Relaxed structures: HfZrN2

One point defect at a time was put into strained HfZrN2: N vacancy (next to 4 Hf and 2 Zr); Zr vacancy; Hf vacancy. The perfect cell has 32 atoms. Its lattice was held, and the atoms relaxed.

A neutral N vacancy (next to 4 Hf and 2 Zr) in HfZrN2 (P4/mmm), under +1% of biaxial strain in the (001) plane, 32-atom cell, relaxed in PBEsol:
{"group": "I4/mmm", "cell": {"a": 9.141, "c": 9.032}, "sites": [["Hf", "8i", 0, 0.2559, 0], ["Hf", "8j", 0, 0.2485, 0.5], ["N", "2b", 0, 0, 0.5], ["N", "4c", 0, 0.5, 0], ["N", "8h", 0.2476, 0.2476, 0.5], ["N", "16n", 0, 0.2511, 0.2506], ["Zr", "4d", 0, 0.5, 0.25], ["Zr", "4e", 0, 0, 0.2462], ["Zr", "8f", 0.25, 0.25, 0.25]]}

A neutral Zr vacancy in HfZrN2 (P4/mmm), under +1% of biaxial strain in the (001) plane, 32-atom cell, relaxed in PBEsol:
{"group": "I4/mmm", "cell": {"a": 9.141, "c": 9.032}, "sites": [["Hf", "16n", 0, 0.2455, 0.2457], ["N", "4d", 0, 0.5, 0.25], ["N", "4e", 0, 0, 0.253], ["N", "8f", 0.25, 0.25, 0.25], ["N", "8i", 0, 0.2563, 0], ["N", "8j", 0, 0.2499, 0.5], ["Zr", "2b", 0, 0, 0.5], ["Zr", "4c", 0, 0.5, 0], ["Zr", "8h", 0.2468, 0.2468, 0]]}

A neutral Hf vacancy in HfZrN2 (P4/mmm), under +1% of biaxial strain in the (001) plane, 32-atom cell, relaxed in PBEsol:
{"group": "I4/mmm", "cell": {"a": 9.141, "c": 9.032}, "sites": [["Hf", "2a", 0, 0, 0], ["Hf", "4c", 0, 0.5, 0], ["Hf", "8h", 0.2461, 0.2461, 0.5], ["N", "4d", 0, 0.5, 0.25], ["N", "4e", 0, 0, 0.2423], ["N", "8f", 0.25, 0.25, 0.25], ["N", "8i", 0, 0.25, 0], ["N", "8j", 0, 0.259, 0.5], ["Zr", "16n", 0, 0.2458, 0.2534]]}
